Relaxed structures: SnPbO2

Biaxial strain was applied to SnPbO2 in the (001) plane. Positive strain is tensile. The atoms and the rest of the lattice relaxed, so that the only stress is the imposed one.

SnPbO2 (P4mm), relaxed in PBE+D3(BJ) (VASP):
{"group": "P4mm", "cell": {"a": 3.919, "c": 4.858}, "sites": [["O", "2c", 0, 0.5, 0.9858], ["Pb", "1a", 0, 0, 0.2577], ["Sn", "1b", 0.5, 0.5, 0.7707]]}

SnPbO2 (P4mm), relaxed in r2SCAN+rVV10 (VASP):
{"group": "P4mm", "cell": {"a": 3.877, "c": 4.886}, "sites": [["O", "2c", 0, 0.5, 0.985], ["Pb", "1a", 0, 0, 0.2559], ["Sn", "1b", 0.5, 0.5, 0.774]]}

SnPbO2 (P4mm), relaxed in LDA (SIESTA):
{"group": "P4mm", "cell": {"a": 3.892, "c": 4.757}, "sites": [["O", "2c", 0, 0.5, 0.986], ["Pb", "1a", 0, 0, 0.2619], ["Sn", "1b", 0.5, 0.5, 0.7661]]}

SnPbO2 (P4mm), -1.5% biaxial strain in the (001) plane, relaxed in PBE+D3(BJ) (VASP):
{"group": "P4mm", "cell": {"a": 3.86, "c": 4.937}, "sites": [["O", "2c", 0, 0.5, 0.9859], ["Pb", "1a", 0, 0, 0.258], ["Sn", "1b", 0.5, 0.5, 0.7702]]}

SnPbO2 (P4mm), -1.5% biaxial strain in the (001) plane, relaxed in r2SCAN+rVV10 (VASP):
{"group": "P4mm", "cell": {"a": 3.818, "c": 4.976}, "sites": [["O", "2c", 0, 0.5, 0.9853], ["Pb", "1a", 0, 0, 0.2556], ["Sn", "1b", 0.5, 0.5, 0.7739]]}

SnPbO2 (P4mm), -3% biaxial strain in the (001) plane, relaxed in PBE+D3(BJ) (VASP):
{"group": "P4mm", "cell": {"a": 3.801, "c": 5.018}, "sites": [["O", "2c", 0, 0.5, 0.986], ["Pb", "1a", 0, 0, 0.2581], ["Sn", "1b", 0.5, 0.5, 0.7699]]}

SnPbO2 (P4mm), -3% biaxial strain in the (001) plane, relaxed in r2SCAN+rVV10 (VASP):
{"group": "P4mm", "cell": {"a": 3.76, "c": 5.072}, "sites": [["O", "2c", 0, 0.5, 0.9855], ["Pb", "1a", 0, 0, 0.2548], ["Sn", "1b", 0.5, 0.5, 0.7741]]}

SnPbO2 (P4mm), -4.5% biaxial strain in the (001) plane, relaxed in PBE+D3(BJ) (VASP):
{"group": "P4mm", "cell": {"a": 3.742, "c": 5.103}, "sites": [["O", "2c", 0, 0.5, 0.9862], ["Pb", "1a", 0, 0, 0.2578], ["Sn", "1b", 0.5, 0.5, 0.7698]]}

SnPbO2 (P4mm), -4.5% biaxial strain in the (001) plane, relaxed in r2SCAN+rVV10 (VASP):
{"group": "P4mm", "cell": {"a": 3.702, "c": 5.173}, "sites": [["O", "2c", 0, 0.5, 0.9859], ["Pb", "1a", 0, 0, 0.2536], ["Sn", "1b", 0.5, 0.5, 0.7746]]}

SnPbO2 (P4mm), -4.5% biaxial strain in the (001) plane, relaxed in LDA (SIESTA):
{"group": "P4mm", "cell": {"a": 3.717, "c": 5.034}, "sites": [["O", "2c", 0, 0.5, 0.9866], ["Pb", "1a", 0, 0, 0.2606], ["Sn", "1b", 0.5, 0.5, 0.7662]]}

SnPbO2 (P4mm), -4.5% biaxial strain in the (001) plane, other dimensions held, relaxed in PBE+D3(BJ) (VASP):
{"group": "P4mm", "cell": {"a": 3.742, "c": 4.858}, "sites": [["O", "2c", 0, 0.5, 0.9846], ["Pb", "1a", 0, 0, 0.2696], ["Sn", "1b", 0.5, 0.5, 0.7612]]}

SnPbO2 (P4mm), -4.5% biaxial strain in the (001) plane, other dimensions held, relaxed in r2SCAN+rVV10 (VASP):
{"group": "P4mm", "cell": {"a": 3.702, "c": 4.886}, "sites": [["O", "2c", 0, 0.5, 0.984], ["Pb", "1a", 0, 0, 0.2674], ["Sn", "1b", 0.5, 0.5, 0.7647]]}
